Relaxed structures: Ba2LaAg6

Films of Ba2LaAg6 with (10-10) faces were cut to different thicknesses. Each has the bulk's composition, and bare surfaces. Indices refer to the conventional cell of the ordered crystal (P6/mmm). On the hexagonal axes of the simpler crystal in which Ba and La aren't told apart, (10-10) is of the type {11-20}. The in-plane lattice was held at the bulk's, and all atoms relaxed.

Ba2LaAg6 (P6/mmm), relaxed in PBEsol:
{"group": "P6/mmm", "cell": {"a": 8.315, "c": 3.963}, "sites": [["Ag", "6k", 0, 0.3289, 0.5], ["Ba", "2c", "1/3", "2/3", 0], ["La", "1a", 0, 0, 0]]}

The (10-10) surface of Ba2LaAg6 (P6/mmm), 7.2 Å film, relaxed in r2SCAN:
9
Lattice="8.4028 0 0 0 4.0894 0 0 0 17.7943" pbc="T T F"
Ba 0 0 6.565
Ag 2.862 2.045 6.598
Ag 5.541 2.045 6.598
La 4.201 0 8.897
Ag 1.396 2.045 8.897
Ag 7.007 2.045 8.897
Ba 0 0 11.229
Ag 2.862 2.045 11.196
Ag 5.541 2.045 11.196

The (10-10) surface of Ba2LaAg6 (P6/mmm), 7.2 Å film, relaxed in PBEsol:
9
Lattice="8.3155 0 0 0 3.9625 0 0 0 17.7943" pbc="T T F"
Ba 0 0 6.585
Ag 2.829 1.981 6.614
Ag 5.486 1.981 6.614
La 4.158 0 8.897
Ag 1.379 1.981 8.897
Ag 6.936 1.981 8.897
Ba 0 0 11.21
Ag 2.829 1.981 11.181
Ag 5.486 1.981 11.181

The (10-10) surface of Ba2LaAg6 (P6/mmm), 14.4 Å film, relaxed in r2SCAN:
18
Lattice="8.4028 0 0 0 4.0894 0 0 0 24.9858" pbc="T T F"
Ba 0 0 6.541
Ag 2.858 2.045 6.523
Ag 5.545 2.045 6.523
La 4.201 0 8.813
Ag 1.429 2.045 8.856
Ag 6.974 2.045 8.856
Ag 2.82 2.045 11.241
Ag 5.583 2.045 11.241
Ba 0 0 11.266
Ba 4.201 0 13.72
Ag 1.382 2.045 13.745
Ag 7.021 2.045 13.745
Ag 2.773 2.045 16.13
Ag 5.63 2.045 16.13
La 0 0 16.173
Ba 4.201 0 18.445
Ag 1.343 2.045 18.462
Ag 7.059 2.045 18.462

The (10-10) surface of Ba2LaAg6 (P6/mmm), 14.4 Å film, relaxed in PBEsol:
18
Lattice="8.3155 0 0 0 3.9625 0 0 0 24.9858" pbc="T T F"
Ba 0 0 6.6
Ag 2.826 1.981 6.58
Ag 5.49 1.981 6.58
La 4.158 0 8.859
Ag 1.41 1.981 8.894
Ag 6.905 1.981 8.894
Ba 0 0 11.282
Ag 2.789 1.981 11.258
Ag 5.526 1.981 11.258
Ba 4.158 0 13.704
Ag 1.369 1.981 13.728
Ag 6.947 1.981 13.728
La 0 0 16.127
Ag 2.747 1.981 16.092
Ag 5.568 1.981 16.092
Ba 4.158 0 18.386
Ag 1.332 1.981 18.405
Ag 6.984 1.981 18.405

The (10-10) surface of Ba2LaAg6 (P6/mmm), 21.6 Å film, relaxed in r2SCAN:
27
Lattice="8.4028 0 0 0 4.0894 0 0 0 32.1773" pbc="T T F"
Ba 0 0 6.493
Ag 2.858 2.045 6.486
Ag 5.545 2.045 6.486
La 4.201 0 8.785
Ag 1.425 2.045 8.815
Ag 6.978 2.045 8.815
Ba 0 0 11.236
Ag 2.821 2.045 11.194
Ag 5.581 2.045 11.194
Ba 4.201 0 13.675
Ag 1.381 2.045 13.695
Ag 7.022 2.045 13.695
La 0 0 16.089
Ag 2.758 2.045 16.089
Ag 5.645 2.045 16.089
Ba 4.201 0 18.503
Ag 1.381 2.045 18.483
Ag 7.022 2.045 18.483
Ba 0 0 20.942
Ag 2.821 2.045 20.983
Ag 5.581 2.045 20.983
La 4.201 0 23.393
Ag 1.425 2.045 23.362
Ag 6.978 2.045 23.362
Ba 0 0 25.685
Ag 2.858 2.045 25.692
Ag 5.545 2.045 25.692

The (10-10) surface of Ba2LaAg6 (P6/mmm), 21.6 Å film, relaxed in PBEsol:
27
Lattice="8.3155 0 0 0 3.9625 0 0 0 32.1773" pbc="T T F"
Ba 0 0 6.595
Ag 2.826 1.981 6.584
Ag 5.49 1.981 6.584
La 4.158 0 8.866
Ag 1.407 1.981 8.894
Ag 6.909 1.981 8.894
Ba 0 0 11.293
Ag 2.791 1.981 11.251
Ag 5.525 1.981 11.251
Ba 4.158 0 13.699
Ag 1.368 1.981 13.72
Ag 6.948 1.981 13.72
La 0 0 16.089
Ag 2.733 1.981 16.089
Ag 5.582 1.981 16.089
Ba 4.158 0 18.479
Ag 1.368 1.981 18.457
Ag 6.948 1.981 18.457
Ba 0 0 20.884
Ag 2.791 1.981 20.926
Ag 5.525 1.981 20.926
La 4.158 0 23.312
Ag 1.407 1.981 23.283
Ag 6.909 1.981 23.283
Ba 0 0 25.583
Ag 2.826 1.981 25.594
Ag 5.49 1.981 25.594
